Relaxed structures: VB

The outermost plane of V on both faces of a (001) film of VB was replaced by Ni, Ta or W. The film has 12 atoms in its cell. They relaxed, at the in-plane lattice that an earlier step gave it.

A (001) film of VB, about 9 Å thick, relaxed in PBE (GPAW):
12
Lattice="3.0537 0 0 -1.5269 4.025 0 0 0 20.4208" pbc="T T F"
V 0 1.13 6.561
B 0 3.582 6.55
V 1.527 2.836 7.929
B 1.527 0.525 7.998
V 0 1.177 9.477
B 0 3.526 9.463
V 1.527 2.848 10.943
B 1.527 0.499 10.958
B 0 3.501 12.422
V 0 1.189 12.492
B 1.527 0.443 13.871
V 1.527 2.895 13.859

A (001) film of VB, about 9 Å thick, relaxed in PBEsol (CP2K):
12
Lattice="3.0537 0 0 -1.5269 4.025 0 0 0 20.4208" pbc="T T F"
V 0 1.132 6.605
B 0 3.587 6.588
B 1.527 0.534 8.024
V 1.527 2.838 7.95
V 0 1.176 9.486
B 0 3.521 9.47
V 1.527 2.849 10.935
B 1.527 0.504 10.951
B 0 3.491 12.397
V 0 1.187 12.471
B 1.527 0.438 13.833
V 1.527 2.893 13.816

A (001) film of VB, about 9 Å thick, with Ni for the outermost V, relaxed in PBE (GPAW):
12
Lattice="3.0537 0 0 -1.5269 4.025 0 0 0 20.32" pbc="T T F"
B 0 3.502 6.534
Ni 0 1.11 6.658
B 1.527 0.526 7.92
V 1.527 2.85 7.897
V 0 1.187 9.404
B 0 3.529 9.42
B 1.527 0.496 10.9
V 1.527 2.838 10.916
V 0 1.175 12.423
B 0 3.499 12.4
Ni 1.527 2.915 13.662
B 1.527 0.523 13.786

A (001) film of VB, about 9 Å thick, with Ni for the outermost V, relaxed in PBEsol (CP2K):
12
Lattice="3.0537 0 0 -1.5269 4.025 0 0 0 20.32" pbc="T T F"
B 0 3.487 6.573
Ni 0 1.112 6.722
B 1.527 0.53 7.941
V 1.527 2.848 7.92
V 0 1.184 9.413
B 0 3.524 9.426
B 1.527 0.501 10.894
V 1.527 2.841 10.907
V 0 1.177 12.4
B 0 3.495 12.379
Ni 1.527 2.913 13.598
B 1.527 0.538 13.747

A (001) film of VB, about 9 Å thick, with Ta for the outermost V, relaxed in PBE (GPAW):
12
Lattice="3.0537 0 0 -1.5269 4.025 0 0 0 20.32" pbc="T T F"
Ta 0 1.136 6.345
B 0 3.483 6.487
B 1.527 0.488 7.934
V 1.527 2.827 7.921
V 0 1.173 9.407
B 0 3.522 9.422
B 1.527 0.503 10.898
V 1.527 2.852 10.913
V 0 1.198 12.399
B 0 3.537 12.386
B 1.527 0.543 13.833
Ta 1.527 2.889 13.975

A (001) film of VB, about 9 Å thick, with Ta for the outermost V, relaxed in PBEsol (CP2K):
12
Lattice="3.0537 0 0 -1.5269 4.025 0 0 0 20.32" pbc="T T F"
Ta 0 1.138 6.394
B 0 3.491 6.521
V 1.527 2.829 7.94
B 1.527 0.495 7.96
V 0 1.172 9.416
B 0 3.516 9.429
B 1.527 0.509 10.891
V 1.527 2.853 10.904
V 0 1.196 12.38
B 0 3.53 12.36
B 1.527 0.534 13.799
Ta 1.527 2.887 13.926

A (001) film of VB, about 9 Å thick, with W for the outermost V, relaxed in PBE (GPAW):
12
Lattice="3.0537 0 0 -1.5269 4.025 0 0 0 20.32" pbc="T T F"
B 0 3.509 6.436
W 0 1.133 6.473
B 1.527 0.483 7.943
V 1.527 2.826 7.908
V 0 1.177 9.422
B 0 3.524 9.416
B 1.527 0.501 10.904
V 1.527 2.848 10.898
V 0 1.199 12.412
B 0 3.542 12.377
W 1.527 2.892 13.847
B 1.527 0.516 13.884

A (001) film of VB, about 9 Å thick, with W for the outermost V, relaxed in PBEsol (CP2K):
12
Lattice="3.0537 0 0 -1.5269 4.025 0 0 0 20.32" pbc="T T F"
W 0 1.141 6.521
B 0 3.522 6.473
V 1.527 2.832 7.926
B 1.527 0.492 7.971
V 0 1.177 9.433
B 0 3.519 9.423
B 1.527 0.506 10.897
V 1.527 2.848 10.887
B 0 3.533 12.349
V 0 1.193 12.394
B 1.527 0.503 13.847
W 1.527 2.884 13.799
